Relaxed structures: YScTa2O8

One point defect at a time was put into YScTa2O8: O vacancy (next to 1 Sc, 1 Ta and 1 Y); Ta vacancy (site 2 of 2). The perfect cell has 24 atoms. Its lattice was held, and the atoms relaxed.

A neutral O vacancy (next to 1 Sc, 1 Ta and 1 Y) in YScTa2O8 (P2), 24-atom cell, relaxed in LDA (VASP):
23
Lattice="4.4736 0 5.1906 -4.9635 5.481 -0.0847 -4.9635 -5.481 -0.0847" pbc="T T T"
O -6.307 -0.447 0.692
O -1.431 2.394 1.175
O -6.361 2.502 1.159
O -3.723 -2.176 1.401
O -3.727 3.245 1.417
O -4.025 0.552 1.736
O 0.965 0.552 1.774
Sc -0.361 -1.179 2.432
Sc -5.29 -1.117 2.403
Ta -2.742 -3.766 2.473
Ta -2.71 1.675 2.48
O -6.563 0.425 3.172
O -1.523 0.411 3.205
O -1.602 -2.344 3.74
O -1.619 3.185 3.705
O -3.706 2.085 4.109
O 1.127 2.195 4.069
O -4.242 -0.642 4.161
O 0.75 -0.596 4.246
Y -0.555 -4.279 5.027
Ta -2.98 -1.696 5.058
Ta 1.967 -1.66 5.128
Y -0.566 1.233 5.05

A neutral Ta vacancy (site 2 of 2) in YScTa2O8 (P2), 24-atom cell, spin-polarized, relaxed in LDA (VASP):
23
Lattice="4.4736 0 5.1906 -4.9635 5.481 -0.0847 -4.9635 -5.481 -0.0847" pbc="T T T"
Ta -7.445 -1.611 -0.127
Y -5.045 1.408 -0.034
O -6.229 -0.449 0.738
O -1.575 2.356 1.041
O -0.997 -0.212 1.158
O -3.816 3.102 1.204
O -6.4 2.472 1.336
O -4.043 -2.618 1.468
O -3.887 0.415 1.683
O 1.164 0.236 1.849
Sc -5.209 -1.092 2.468
Ta -2.698 1.728 2.463
Ta -2.756 -3.753 2.558
Sc -0.245 -1.519 2.553
O -1.654 0.236 3.257
O -6.53 0.415 3.253
O -4.017 2.472 3.601
O -1.41 2.863 3.553
O -1.637 -2.379 3.817
O 0.507 -0.212 3.948
O 1.085 2.356 4.065
O -4.188 -0.449 4.199
Y -0.408 -4.073 5.055
